Relaxed structures: MgBi2O6

The amount of Sb in MgBi2O6 was varied, by putting it in place of one Bi atom in cells of 72, 36 and 18 atoms. In each cell the atoms and the lattice relaxed.

MgBi2O6 (P42/mnm), relaxed in HSE06 (our DFT code):
{"group": "P4_2/mnm", "cell": {"a": 4.831, "c": 9.682}, "sites": [["Bi", "4e", 0, 0, 0.3328], ["Mg", "2a", 0, 0, 0], ["O", "4f", 0.1944, 0.8056, 0.5], ["O", "8j", 0.1936, 0.8064, 0.1671]]}

MgBi2O6 (P42/mnm), relaxed in LDA (GPAW):
{"group": "P4_2/mnm", "cell": {"a": 4.783, "c": 9.7}, "sites": [["Bi", "4e", 0, 0, 0.3333], ["Mg", "2a", 0, 0, 0], ["O", "4f", 0.1974, 0.8026, 0.5], ["O", "8j", 0.192, 0.808, 0.1653]]}

MgBi2O6 (P42/mnm), relaxed in r2SCAN+D3(BJ) (our DFT code):
{"group": "P4_2/mnm", "cell": {"a": 4.824, "c": 9.741}, "sites": [["Bi", "4e", 0, 0, 0.3331], ["Mg", "2a", 0, 0, 0], ["O", "4f", 0.197, 0.803, 0.5], ["O", "8j", 0.1925, 0.8075, 0.1654]]}

MgBi2O6 (P42/mnm), relaxed in HISS (our DFT code):
{"group": "P4_2/mnm", "cell": {"a": 4.791, "c": 9.604}, "sites": [["Bi", "4e", 0, 0, 0.3328], ["Mg", "2a", 0, 0, 0], ["O", "4f", 0.1934, 0.8066, 0.5], ["O", "8j", 0.1947, 0.8053, 0.1684]]}

MgBi2O6 (P42/mnm), relaxed in vdW-DF-C09 (SIESTA):
{"group": "P4_2/mnm", "cell": {"a": 4.896, "c": 10.068}, "sites": [["Bi", "4e", 0, 0, 0.3336], ["Mg", "2a", 0, 0, 0], ["O", "4f", 0.1993, 0.8007, 0.5], ["O", "8j", 0.1889, 0.8111, 0.1629]]}

Sb substituting for Bi in MgBi2O6 (P42/mnm), 6.25% Sb, relaxed in PBEsol (our DFT code):
{"group": "Fmm2", "cell": {"a": 13.683, "b": 13.697, "c": 19.546}, "sites": [["Bi", "4a", 0, 0, 0.331], ["Bi", "4a", 0, 0, 0.6662], ["Bi", "4a", 0, 0, 0.8334], ["Bi", "8b", 0.25, 0.25, 0.1667], ["Bi", "8b", 0.25, 0.25, 0.3334], ["Bi", "8c", 0, 0.2485, 0.0841], ["Bi", "8c", 0, 0.2498, 0.4166], ["Bi", "8d", 0.2471, 0, 0.0842], ["Bi", "8d", 0.2498, 0, 0.4168], ["Mg", "4a", 0, 0, 0.0017], ["Mg", "4a", 0, 0, 0.4995], ["Mg", "8b", 0.25, 0.25, 0.0002], ["Mg", "8c", 0, 0.2485, 0.2497], ["Mg", "8d", 0.2479, 0, 0.2494], ["O", "8c", 0, 0.0931, 0.0872], ["O", "8c", 0, 0.0957, 0.4163], ["O", "8c", 0, 0.096, 0.9178], ["O", "8c", 0, 0.096, 0.2449], ["O", "8c", 0, 0.0964, 0.5822], ["O", "8c", 0, 0.0988, 0.7498], ["O", "8d", 0.1475, 0, 0.1676], ["O", "8d", 0.1502, 0, 0], ["O", "8d", 0.1524, 0, 0.5006], ["O", "8d", 0.1536, 0, 0.332], ["O", "8d", 0.1547, 0, 0.8324], ["O", "8d", 0.1557, 0, 0.6675], ["O", "16e", 0.0958, 0.2492, 0.3322], ["O", "16e", 0.0962, 0.2476, 0.6678], ["O", "16e", 0.0985, 0.2487, 0.0005], ["O", "16e", 0.248, 0.154, 0.0827], ["O", "16e", 0.2492, 0.1512, 0.25], ["O", "16e", 0.2498, 0.1541, 0.4177], ["Sb", "4a", 0, 0, 0.1665]]}

Sb substituting for Bi in MgBi2O6 (P42/mnm), 12.5% Sb, relaxed in HSE06 (our DFT code):
36
Lattice="-4.8141 4.8141 0 -4.8051 -4.8051 0 0.0045 -4.8096 9.6273" pbc="T T T"
Mg -4.805 -4.805 0.043
O -3.34 -3.34 0.01
O -6.278 -1.464 0.017
O -1.466 -1.466 0.01
O -3.341 1.473 0.017
Bi -7.212 -2.398 1.633
Bi -2.403 -2.403 1.636
O -3.876 -0.929 1.608
O -5.743 0.938 1.608
O -5.717 -3.893 1.691
O -8.707 -0.903 1.691
Sb -4.805 -4.805 3.192
O -3.376 -3.376 3.207
O -6.278 -1.464 3.217
O -1.429 -1.429 3.207
Bi -4.81 0.004 3.207
O -3.342 1.473 3.217
O -3.892 -5.719 4.717
O -5.719 -3.892 4.717
Mg -7.212 -2.398 4.803
Mg -2.403 -2.403 4.797
O -3.869 -0.936 4.816
O -5.75 0.945 4.816
O -6.278 -6.278 6.409
Bi -4.805 -4.805 6.374
O -8.14 -3.326 6.411
O -3.332 -3.332 6.409
O -6.284 -1.47 6.411
Bi -4.81 0.004 6.43
O -3.875 -5.735 7.993
O -5.735 -3.875 7.993
O -0.928 -3.877 8.036
Bi -7.212 -2.398 8.023
Bi -2.403 -2.403 8.02
O -3.877 -0.928 8.036
Mg -4.805 -4.805 9.614

Sb substituting for Bi in MgBi2O6 (P42/mnm), 12.5% Sb, relaxed in PBEsol (our DFT code):
36
Lattice="-4.8341 4.8341 0 -4.8248 -4.8248 0 0.0047 -4.8295 9.7456" pbc="T T T"
Mg -4.825 -4.825 0.046
O -3.365 -3.365 0.012
O -6.291 -1.457 0.018
O -1.459 -1.459 0.012
O -3.367 1.467 0.018
O -3.901 -0.924 1.609
O -5.758 0.933 1.609
O -5.731 -3.919 1.7
Bi -7.242 -2.408 1.651
Bi -2.412 -2.412 1.654
O -8.753 -0.897 1.7
Sb -4.825 -4.825 3.235
O -3.387 -3.387 3.267
O -6.311 -1.477 3.276
O -1.438 -1.438 3.267
Bi -4.829 0.005 3.25
O -3.348 1.486 3.276
O -3.896 -5.753 4.766
O -5.753 -3.896 4.766
Mg -7.242 -2.408 4.863
Mg -2.412 -2.412 4.851
O -3.873 -0.952 4.875
O -5.786 0.961 4.875
Bi -4.825 -4.825 6.447
O -6.313 -6.313 6.467
O -8.165 -3.331 6.471
O -3.337 -3.337 6.467
O -6.318 -1.484 6.471
Bi -4.829 0.005 6.505
O -3.9 -5.75 8.11
O -5.75 -3.9 8.11
Bi -7.242 -2.408 8.126
Bi -2.412 -2.412 8.122
O -0.923 -3.902 8.155
O -3.902 -0.923 8.155
Mg -4.825 -4.825 9.732

Sb substituting for Bi in MgBi2O6 (P42/mnm), 12.5% Sb, relaxed in r2SCAN (our DFT code):
36
Lattice="-4.8255 4.8255 0 -4.8162 -4.8162 0 0.0046 -4.8208 9.6999" pbc="T T T"
Mg -4.816 -4.816 0.047
O -3.357 -3.357 0.012
O -6.283 -1.457 0.018
O -1.459 -1.459 0.012
O -3.359 1.466 0.018
Bi -7.229 -2.403 1.645
Bi -2.408 -2.408 1.648
O -3.891 -0.926 1.607
O -5.751 0.935 1.607
O -5.724 -3.908 1.699
O -8.734 -0.899 1.699
Sb -4.816 -4.816 3.218
O -3.384 -3.384 3.245
O -1.432 -1.432 3.245
Bi -4.821 0.005 3.233
O -6.296 -1.471 3.256
O -3.345 1.48 3.256
O -3.893 -5.74 4.743
O -5.74 -3.893 4.743
Mg -7.229 -2.403 4.839
Mg -2.408 -2.408 4.829
O -3.868 -0.948 4.851
O -5.773 0.957 4.851
O -6.298 -6.298 6.442
Bi -4.816 -4.816 6.417
O -8.154 -3.329 6.445
O -3.334 -3.334 6.442
O -6.304 -1.478 6.445
Bi -4.821 0.005 6.476
O -3.89 -5.743 8.066
O -5.743 -3.89 8.066
O -0.925 -3.892 8.111
Bi -7.229 -2.403 8.087
Bi -2.408 -2.408 8.082
O -3.892 -0.925 8.111
Mg -4.816 -4.816 9.686

Sb substituting for Bi in MgBi2O6 (P42/mnm), 12.5% Sb, relaxed in r2SCAN+D3(BJ) (our DFT code):
36
Lattice="-4.807 4.807 0 -4.7982 -4.7982 0 0.0044 -4.8026 9.6802" pbc="T T T"
Mg -4.798 -4.798 0.046
O -3.347 -3.347 0.012
O -1.451 -1.451 0.012
O -6.257 -1.45 0.017
O -3.349 1.458 0.017
Bi -7.202 -2.395 1.64
Bi -2.399 -2.399 1.644
O -3.876 -0.922 1.601
O -5.729 0.931 1.601
O -5.703 -3.893 1.693
O -8.7 -0.896 1.693
Sb -4.798 -4.798 3.213
O -3.371 -3.371 3.241
O -1.427 -1.427 3.241
Bi -4.803 0.004 3.228
O -6.273 -1.466 3.251
O -3.332 1.475 3.251
O -3.875 -5.721 4.734
O -5.721 -3.875 4.734
Mg -7.202 -2.395 4.829
Mg -2.399 -2.399 4.818
O -3.851 -0.947 4.842
O -5.754 0.956 4.842
O -6.275 -6.275 6.427
Bi -4.798 -4.798 6.403
O -8.123 -3.316 6.43
O -3.322 -3.322 6.427
O -6.28 -1.473 6.43
Bi -4.803 0.004 6.461
O -3.875 -5.721 8.052
O -5.721 -3.875 8.052
O -0.921 -3.877 8.097
Bi -7.202 -2.395 8.072
Bi -2.399 -2.399 8.067
O -3.877 -0.921 8.097
Mg -4.798 -4.798 9.667

Sb substituting for Bi in MgBi2O6 (P42/mnm), 12.5% Sb, relaxed in HISS (our DFT code):
36
Lattice="-4.7763 4.7763 0 -4.7678 -4.7678 0 0.0042 -4.7721 9.55" pbc="T T T"
Mg -4.768 -4.768 0.041
O -3.309 -3.309 0.009
O -6.234 -1.458 0.017
O -1.459 -1.459 0.009
O -3.31 1.466 0.017
Bi -7.156 -2.38 1.62
Bi -2.384 -2.384 1.622
O -3.84 -0.928 1.608
O -5.704 0.936 1.608
O -5.68 -3.856 1.686
O -8.632 -0.904 1.686
Sb -4.768 -4.768 3.166
O -3.353 -3.353 3.168
O -6.223 -1.447 3.179
O -1.414 -1.414 3.168
Bi -4.772 0.004 3.181
O -3.321 1.456 3.179
O -3.866 -5.67 4.683
O -5.67 -3.866 4.683
Mg -7.156 -2.38 4.765
Mg -2.384 -2.384 4.761
O -3.844 -0.924 4.778
O -5.7 0.932 4.778
Bi -4.768 -4.768 6.324
O -6.224 -6.224 6.371
O -8.083 -3.306 6.372
O -3.312 -3.312 6.371
O -6.229 -1.453 6.372
Bi -4.772 0.004 6.378
O -3.84 -5.696 7.917
O -5.696 -3.84 7.917
O -0.926 -3.841 7.959
Bi -7.156 -2.38 7.959
Bi -2.384 -2.384 7.955
O -3.841 -0.926 7.959
Mg -4.768 -4.768 9.537

Sb substituting for Bi in MgBi2O6 (P42/mnm), 12.5% Sb, relaxed in vdW-DF-C09 (SIESTA):
36
Lattice="-4.8794 4.8794 0 -4.8681 -4.8681 0 0.0057 -4.8737 10.0005" pbc="T T T"
O -3.407 -3.407 0.014
O -6.338 -1.458 0.019
O -1.461 -1.461 0.014
O -3.41 1.47 0.019
Mg -4.868 -4.868 0.05
O -3.951 -0.917 1.63
O -5.796 0.928 1.63
O -5.767 -3.969 1.725
Bi -7.308 -2.428 1.691
Bi -2.434 -2.434 1.694
O -8.848 -0.888 1.725
Sb -4.868 -4.868 3.323
Bi -4.874 0.006 3.34
O -3.406 -3.406 3.377
O -6.382 -1.503 3.386
O -1.462 -1.462 3.377
O -3.365 1.514 3.386
O -3.92 -5.816 4.883
O -5.816 -3.92 4.883
Mg -7.308 -2.428 4.992
Mg -2.434 -2.434 4.974
O -3.897 -0.971 5.002
O -5.85 0.982 5.002
O -6.384 -6.384 6.612
Bi -4.868 -4.868 6.606
O -3.352 -3.352 6.612
O -8.225 -3.346 6.617
O -6.39 -1.511 6.617
Bi -4.874 0.006 6.672
O -3.949 -5.787 8.342
O -5.787 -3.949 8.342
Bi -7.308 -2.428 8.344
Bi -2.434 -2.434 8.339
O -0.916 -3.952 8.392
O -3.952 -0.916 8.392
Mg -4.868 -4.868 9.987

Sb substituting for Bi in MgBi2O6 (P42/mnm), 25% Sb, relaxed in HSE06 (our DFT code):
18
Lattice="4.7864 -0.0081 0 -0.0081 4.7864 0 0 0 9.5783" pbc="T T T"
Mg 0 0 0.03
O 1.457 1.457 0.027
O 3.321 3.321 0.027
Bi 2.389 2.389 1.65
O 3.876 0.902 1.682
O 0.902 3.876 1.682
Sb 0 0 3.18
O 1.417 1.417 3.202
O 3.362 3.362 3.202
O 3.872 0.907 4.696
O 0.907 3.872 4.696
Mg 2.389 2.389 4.761
Bi 0 0 6.347
O 1.467 1.467 6.366
O 3.311 3.311 6.366
O 3.861 0.918 7.969
Bi 2.389 2.389 7.986
O 0.918 3.861 7.969

Sb substituting for Bi in MgBi2O6 (P42/mnm), 25% Sb, relaxed in PBEsol (our DFT code):
18
Lattice="4.807 -0.0085 0 -0.0085 4.807 0 0 0 9.6964" pbc="T T T"
Mg 0 0 0.033
O 1.451 1.451 0.029
O 3.347 3.347 0.029
O 3.903 0.895 1.692
Bi 2.399 2.399 1.669
O 0.895 3.903 1.692
Sb 0 0 3.224
O 1.426 1.426 3.262
O 3.373 3.373 3.262
O 3.877 0.921 4.744
O 0.921 3.877 4.744
Mg 2.399 2.399 4.816
Bi 0 0 6.42
O 1.482 1.482 6.423
O 3.316 3.316 6.423
O 3.886 0.912 8.087
Bi 2.399 2.399 8.088
O 0.912 3.886 8.087

Sb substituting for Bi in MgBi2O6 (P42/mnm), 25% Sb, relaxed in r2SCAN (our DFT code):
18
Lattice="4.7967 -0.0084 0 -0.0084 4.7967 0 0 0 9.6459" pbc="T T T"
Mg 0 0 0.033
O 1.451 1.451 0.029
O 3.338 3.338 0.029
O 3.891 0.897 1.689
Bi 2.394 2.394 1.663
O 0.897 3.891 1.689
Sb 0 0 3.204
O 1.419 1.419 3.239
O 3.369 3.369 3.239
O 3.872 0.916 4.719
O 0.916 3.872 4.719
Mg 2.394 2.394 4.791
Bi 0 0 6.387
O 1.476 1.476 6.395
O 3.313 3.313 6.395
O 3.874 0.914 8.039
Bi 2.394 2.394 8.045
O 0.914 3.874 8.039

Sb substituting for Bi in MgBi2O6 (P42/mnm), 25% Sb, relaxed in LDA (GPAW):
18
Lattice="4.7384 -0.0076 0 -0.0076 4.7384 0 0 0 9.5751" pbc="T T T"
Mg 0 0 0.032
O 1.43 1.43 0.029
O 3.301 3.301 0.029
Bi 2.365 2.365 1.649
O 3.846 0.885 1.672
O 0.885 3.846 1.672
Sb 0 0 3.183
O 1.404 1.404 3.218
O 3.326 3.326 3.218
O 3.821 0.91 4.685
O 0.91 3.821 4.685
Mg 2.365 2.365 4.755
Bi 0 0 6.337
O 1.461 1.461 6.345
O 3.27 3.27 6.345
O 3.83 0.901 7.984
Bi 2.365 2.365 7.989
O 0.901 3.83 7.984

Sb substituting for Bi in MgBi2O6 (P42/mnm), 25% Sb, relaxed in r2SCAN+D3(BJ) (our DFT code):
18
Lattice="4.7788 -0.0079 0 -0.0079 4.7788 0 0 0 9.6259" pbc="T T T"
Mg 0 0 0.033
O 1.443 1.443 0.029
O 3.328 3.328 0.029
O 3.876 0.894 1.683
Bi 2.385 2.385 1.659
O 0.894 3.876 1.683
Sb 0 0 3.199
O 1.414 1.414 3.234
O 3.356 3.356 3.234
O 3.855 0.916 4.71
O 0.916 3.855 4.71
Mg 2.385 2.385 4.781
Bi 0 0 6.372
O 1.471 1.471 6.38
O 3.3 3.3 6.38
O 3.86 0.911 8.025
Bi 2.385 2.385 8.029
O 0.911 3.86 8.025

Sb substituting for Bi in MgBi2O6 (P42/mnm), 25% Sb, relaxed in HISS (our DFT code):
18
Lattice="4.749 -0.0076 0 -0.0076 4.749 0 0 0 9.5047" pbc="T T T"
Mg 0 0 0.027
O 1.451 1.451 0.026
O 3.291 3.291 0.026
Bi 2.371 2.371 1.636
O 3.839 0.902 1.678
O 0.902 3.839 1.678
Sb 0 0 3.156
O 1.402 1.402 3.164
O 3.339 3.339 3.164
O 3.845 0.896 4.664
Mg 2.371 2.371 4.727
O 0.896 3.845 4.664
Bi 0 0 6.299
O 1.45 1.45 6.33
O 3.291 3.291 6.33
O 3.825 0.917 7.896
Bi 2.371 2.371 7.924
O 0.917 3.825 7.896

Sb substituting for Bi in MgBi2O6 (P42/mnm), 25% Sb, relaxed in vdW-DF-C09 (SIESTA):
18
Lattice="4.8502 -0.0104 0 -0.0104 4.8502 0 0 0 9.9405" pbc="T T T"
Mg 0 0 0.036
O 1.453 1.453 0.032
O 3.387 3.387 0.032
O 3.953 0.886 1.716
Bi 2.42 2.42 1.71
O 0.886 3.953 1.716
Sb 0 0 3.308
O 1.448 1.448 3.37
O 3.392 3.392 3.37
O 3.901 0.939 4.856
Mg 2.42 2.42 4.935
O 0.939 3.901 4.856
Bi 0 0 6.573
O 1.51 1.51 6.562
O 3.33 3.33 6.562
O 3.935 0.904 8.312
Bi 2.42 2.42 8.297
O 0.904 3.935 8.312
